Relaxed structures: SnSSe

Films of SnSSe were cut with (001) or (110) faces. Each has the bulk's composition, and bare surfaces. The in-plane lattice was held at the bulk's, and all atoms relaxed.

SnSSe (F-43m), relaxed in HSE06:
{"group": "F-43m", "cell": {"a": 10.681}, "sites": [["S", "16e", 0.1318, 0.1318, 0.8682], ["Se", "16e", 0.1258, 0.1258, 0.3742], ["Sn", "16e", 0.1272, 0.1272, 0.6272]]}

The (001) surface of SnSSe (F-43m), 10.6 Å film, relaxed in HSE06:
24
Lattice="7.5532 0 0 0 7.5532 0 0 0 20.9074" pbc="T T F"
Se 3.777 1.827 6.205
Se 3.777 5.726 6.205
S 0 1.692 6.527
S 0 5.861 6.527
Sn 2.003 0 6.714
Sn 5.551 0 6.714
Sn 0 1.878 9.103
Se 1.904 3.777 9.084
Se 5.65 3.777 9.084
Sn 0 5.676 9.103
S 1.785 0 9.189
S 5.768 0 9.189
S 3.777 1.991 11.719
S 3.777 5.562 11.719
Se 0 1.873 11.823
Sn 1.899 3.777 11.805
Sn 5.654 3.777 11.805
Se 0 5.68 11.823
Sn 3.777 1.774 14.194
Sn 3.777 5.779 14.194
S 2.085 3.777 14.38
S 5.469 3.777 14.38
Se 1.949 0 14.703
Se 5.604 0 14.703

The (001) surface of SnSSe (F-43m), 10.6 Å film, relaxed in PBEsol:
24
Lattice="7.4974 0 0 0 7.4974 0 0 0 20.9074" pbc="T T F"
Se 3.749 1.851 6.272
Se 3.749 5.646 6.272
S 0 1.706 6.536
S 0 5.792 6.536
Sn 1.98 0 6.744
Sn 5.518 0 6.744
Sn 0 1.864 9.126
Se 1.928 3.749 9.054
Se 5.569 3.749 9.054
Sn 0 5.634 9.126
S 1.805 0 9.23
S 5.693 0 9.23
S 3.749 1.944 11.678
S 3.749 5.553 11.678
Sn 1.885 3.749 11.781
Sn 5.612 3.749 11.781
Se 0 1.82 11.853
Se 0 5.677 11.853
Sn 3.749 1.769 14.163
Sn 3.749 5.728 14.163
S 2.043 3.749 14.371
S 5.454 3.749 14.371
Se 1.897 0 14.635
Se 5.6 0 14.635

The (001) surface of SnSSe (F-43m), 10.6 Å film, relaxed in r2SCAN:
24
Lattice="7.5649 0 0 0 7.5649 0 0 0 20.9074" pbc="T T F"
Se 3.782 1.84 6.215
Se 3.782 5.724 6.215
S 0 1.708 6.513
S 0 5.857 6.513
Sn 2.002 0 6.703
Sn 5.563 0 6.703
Sn 0 1.879 9.105
Se 1.917 3.782 9.07
Se 5.648 3.782 9.07
Sn 0 5.686 9.105
S 1.8 0 9.191
S 5.764 0 9.191
S 3.782 1.982 11.717
S 3.782 5.583 11.717
Se 0 1.866 11.837
Sn 1.904 3.782 11.802
Sn 5.661 3.782 11.802
Se 0 5.699 11.837
Sn 3.782 1.781 14.204
Sn 3.782 5.784 14.204
S 2.075 3.782 14.394
S 5.49 3.782 14.394
Se 1.942 0 14.692
Se 5.623 0 14.692

The (110) surface of SnSSe (F-43m), 9.4 Å film, relaxed in HSE06:
30
Lattice="7.5532 0 0 0 10.6818 0 0 0 20.4974" pbc="T T F"
S 2.019 0.931 6.392
S 5.534 0.931 6.392
Se 1.856 6.972 6.351
Se 5.697 6.972 6.351
Sn 1.932 9.351 7.059
Sn 5.621 9.351 7.059
Sn 3.777 1.399 8.206
Se 3.777 4.056 8.271
Sn 0 6.579 8.296
S 0 4.061 8.411
Se 0 9.315 8.742
S 3.777 9.457 8.683
Se 1.916 1.419 10.249
Se 5.637 1.419 10.249
Sn 1.863 4.042 10.249
Sn 5.69 4.042 10.249
S 1.762 6.546 10.249
S 5.792 6.546 10.249
Se 0 9.315 11.755
S 3.777 9.457 11.814
S 0 4.061 12.086
Se 3.777 4.056 12.226
Sn 0 6.579 12.202
Sn 3.777 1.399 12.292
Sn 1.932 9.351 13.438
Sn 5.621 9.351 13.438
S 2.019 0.931 14.105
S 5.534 0.931 14.105
Se 1.856 6.972 14.146
Se 5.697 6.972 14.146

The (110) surface of SnSSe (F-43m), 9.4 Å film, relaxed in PBEsol:
30
Lattice="7.4974 0 0 0 10.6029 0 0 0 20.4974" pbc="T T F"
S 1.987 0.947 6.4
S 5.51 0.947 6.4
Se 1.872 6.884 6.38
Se 5.625 6.884 6.38
Sn 1.92 9.279 7.067
Sn 5.577 9.279 7.067
Sn 3.749 1.393 8.224
Se 3.749 4.063 8.254
Sn 0 6.532 8.317
S 0 4.004 8.401
S 3.749 9.371 8.727
Se 0 9.276 8.783
Se 1.869 1.38 10.249
Se 5.629 1.38 10.249
Sn 1.852 4.015 10.249
Sn 5.645 4.015 10.249
S 1.778 6.531 10.249
S 5.719 6.531 10.249
Se 0 9.276 11.714
S 3.749 9.371 11.77
S 0 4.004 12.096
Se 3.749 4.063 12.244
Sn 0 6.532 12.18
Sn 3.749 1.393 12.273
Sn 1.92 9.279 13.43
Sn 5.577 9.279 13.43
S 1.987 0.947 14.097
S 5.51 0.947 14.097
Se 1.872 6.884 14.118
Se 5.625 6.884 14.118

The (110) surface of SnSSe (F-43m), 9.4 Å film, relaxed in r2SCAN:
30
Lattice="7.5649 0 0 0 10.6984 0 0 0 20.4974" pbc="T T F"
Se 1.873 6.974 6.348
Se 5.692 6.974 6.348
S 2.009 0.941 6.388
S 5.556 0.941 6.388
Sn 1.935 9.365 7.043
Sn 5.63 9.365 7.043
Sn 3.782 1.398 8.206
Se 3.782 4.07 8.257
Sn 0 6.592 8.295
S 0 4.061 8.4
Se 0 9.336 8.737
S 3.782 9.463 8.679
Se 1.906 1.415 10.249
Se 5.659 1.415 10.249
Sn 1.868 4.05 10.249
Sn 5.697 4.05 10.249
S 1.778 6.567 10.249
S 5.787 6.567 10.249
Se 0 9.336 11.76
S 3.782 9.463 11.818
S 0 4.061 12.098
Se 3.782 4.07 12.241
Sn 0 6.592 12.202
Sn 3.782 1.398 12.291
Sn 1.935 9.365 13.454
Sn 5.63 9.365 13.454
S 2.009 0.941 14.11
S 5.556 0.941 14.11
Se 1.873 6.974 14.149
Se 5.692 6.974 14.149
